Relaxed structures: PbCdSSe

In PbCdSSe, every Cd atom was replaced by Mg, Zn, Sn or Hg. Each began in the structure of PbCdSSe, and the atoms and the lattice relaxed within its symmetry.

PbCdSSe (P4/mmm), unstable to distortion according to a learned potential, relaxed in r2SCAN:
{"group": "P4/mmm", "cell": {"a": 4.172, "c": 5.755}, "sites": [["Cd", "1d", 0.5, 0.5, 0.5], ["Pb", "1a", 0, 0, 0], ["S", "1b", 0, 0, 0.5], ["Se", "1c", 0.5, 0.5, 0]]}

PbCdSSe (P4/mmm), unstable to distortion according to a learned potential, relaxed in PBEsol:
{"group": "P4/mmm", "cell": {"a": 4.124, "c": 5.687}, "sites": [["Cd", "1d", 0.5, 0.5, 0.5], ["Pb", "1a", 0, 0, 0], ["S", "1b", 0, 0, 0.5], ["Se", "1c", 0.5, 0.5, 0]]}

PbMgSSe (P4/mmm), unstable to distortion according to a learned potential, relaxed in r2SCAN:
{"group": "P4/mmm", "cell": {"a": 4.135, "c": 5.708}, "sites": [["Mg", "1d", 0.5, 0.5, 0.5], ["Pb", "1a", 0, 0, 0], ["S", "1b", 0, 0, 0.5], ["Se", "1c", 0.5, 0.5, 0]]}

PbMgSSe (P4/mmm), unstable to distortion according to a learned potential, relaxed in PBEsol:
{"group": "P4/mmm", "cell": {"a": 4.097, "c": 5.663}, "sites": [["Mg", "1d", 0.5, 0.5, 0.5], ["Pb", "1a", 0, 0, 0], ["S", "1b", 0, 0, 0.5], ["Se", "1c", 0.5, 0.5, 0]]}

PbZnSSe (P4/mmm), unstable to distortion according to a learned potential, relaxed in r2SCAN:
{"group": "P4/mmm", "cell": {"a": 4.103, "c": 5.559}, "sites": [["Pb", "1a", 0, 0, 0], ["S", "1b", 0, 0, 0.5], ["Se", "1c", 0.5, 0.5, 0], ["Zn", "1d", 0.5, 0.5, 0.5]]}

PbZnSSe (P4/mmm), unstable to distortion according to a learned potential, relaxed in PBEsol:
{"group": "P4/mmm", "cell": {"a": 4.061, "c": 5.5}, "sites": [["Pb", "1a", 0, 0, 0], ["S", "1b", 0, 0, 0.5], ["Se", "1c", 0.5, 0.5, 0], ["Zn", "1d", 0.5, 0.5, 0.5]]}

PbSnSSe (P4/mmm), unstable to distortion according to a learned potential, relaxed in r2SCAN:
{"group": "P4/mmm", "cell": {"a": 4.254, "c": 5.994}, "sites": [["Pb", "1a", 0, 0, 0], ["S", "1b", 0, 0, 0.5], ["Se", "1c", 0.5, 0.5, 0], ["Sn", "1d", 0.5, 0.5, 0.5]]}

PbSnSSe (P4/mmm), unstable to distortion according to a learned potential, relaxed in PBEsol:
{"group": "P4/mmm", "cell": {"a": 4.202, "c": 5.924}, "sites": [["Pb", "1a", 0, 0, 0], ["S", "1b", 0, 0, 0.5], ["Se", "1c", 0.5, 0.5, 0], ["Sn", "1d", 0.5, 0.5, 0.5]]}

PbHgSSe (P4/mmm), unstable to distortion according to a learned potential, relaxed in r2SCAN:
{"group": "P4/mmm", "cell": {"a": 4.204, "c": 5.719}, "sites": [["Hg", "1d", 0.5, 0.5, 0.5], ["Pb", "1a", 0, 0, 0], ["S", "1b", 0, 0, 0.5], ["Se", "1c", 0.5, 0.5, 0]]}

PbHgSSe (P4/mmm), unstable to distortion according to a learned potential, relaxed in PBEsol:
{"group": "P4/mmm", "cell": {"a": 4.147, "c": 5.664}, "sites": [["Hg", "1d", 0.5, 0.5, 0.5], ["Pb", "1a", 0, 0, 0], ["S", "1b", 0, 0, 0.5], ["Se", "1c", 0.5, 0.5, 0]]}

PbZnSSe (P4/mmm), held on the lattice of PbCdSSe, relaxed in r2SCAN:
{"group": "P4/mmm", "cell": {"a": 4.173, "c": 5.756}, "sites": [["Pb", "1a", 0, 0, 0], ["S", "1b", 0, 0, 0.5], ["Se", "1c", 0.5, 0.5, 0], ["Zn", "1d", 0.5, 0.5, 0.5]]}

PbZnSSe (P4/mmm), held on the lattice of PbCdSSe, relaxed in PBEsol:
{"group": "P4/mmm", "cell": {"a": 4.124, "c": 5.687}, "sites": [["Pb", "1a", 0, 0, 0], ["S", "1b", 0, 0, 0.5], ["Se", "1c", 0.5, 0.5, 0], ["Zn", "1d", 0.5, 0.5, 0.5]]}
